Relaxed structures: CoAgAl

In CoAgAl, every Ag atom was replaced by Cu, Rh or Au. Each began in the structure of CoAgAl, and the atoms and the lattice relaxed within its symmetry.

CoCuAl (P3m1), held on the lattice of CoAgAl, spin-polarized, relaxed in PBEsol (GPAW):
{"group": "P3m1", "cell": {"a": 2.766, "c": 6.288}, "sites": [["Al", "1a", 0, 0, 0.653], ["Co", "1c", "2/3", "1/3", 0.3405], ["Cu", "1b", "1/3", "2/3", 0.0066]]}
